Crystal record: PdPt2Te3 (Cmc21)

The starting structure is that of PtTe (P6_3/mmc), with 1/3 of the Pt replaced by Pd in one ordered arrangement.

Quantum ESPRESSO relaxed the cell in PBE, with GBRV 1.5 ultrasoft PBE pseudopotentials, cutoffs of 45 Ry for the orbitals and 360 Ry for the density, and Gaussian smearing of 0.1 eV. A copy was also relaxed with the machine-learned potential PET-OMat-S.

Computing times, on virtual CPUs of a shared server
Method | k-points | One run
PBE (Quantum ESPRESSO) | 7×6×7 | 2.3 min on 16 CPUs
r2SCAN (VASP) | 7×6×7 | not given
PET-OMat-S | n/a | under 1 s on 1 CPU
One run is the wall time to compute the 12-atom cell from scratch, at fixed geometry with those k-points, plus any analysis of its bands, orbitals and charges, which differs between methods.

The density of states is a broadened average over interpolated bands, and can be 20% or more from the value at the Fermi level itself.

data_PdPt2Te3
_symmetry_space_group_name_H-M 'Cmc21'
_symmetry_Int_Tables_number 36
_cell_length_a 4.258
_cell_length_b 22.238
_cell_length_c 5.679
_cell_angle_alpha 90
_cell_angle_beta 90
_cell_angle_gamma 90
loop_
_atom_site_label
_atom_site_fract_x
_atom_site_fract_y
_atom_site_fract_z
Pd1 0 0.3325 0.0055
Te1 0 0.2217 0.7694
Te2 0 0.4447 0.2413
Te3 0 0.1108 0.239
Pt1 0 0.666 0.0063
Pt2 0 0.0017 0.9885

Property | PBE | PET-OMat-S
Formation energy (eV/atom) | −0.217 | −0.278
Volume per atom (Å³) | 22.40 | 22.30
Bulk modulus (GPa) | n/a | 95
Density of states within 0.4 eV of E_F (states/eV per atom) | 0.55 | n/a

It has no band gap in PBE, and the states at the Fermi level are mainly Te p and Pt d. In GPAW, PBE gives a formation energy of −0.264 eV/atom.

At 0 K, PET-OMat-S finds no imaginary vibration in a supercell of 48 atoms.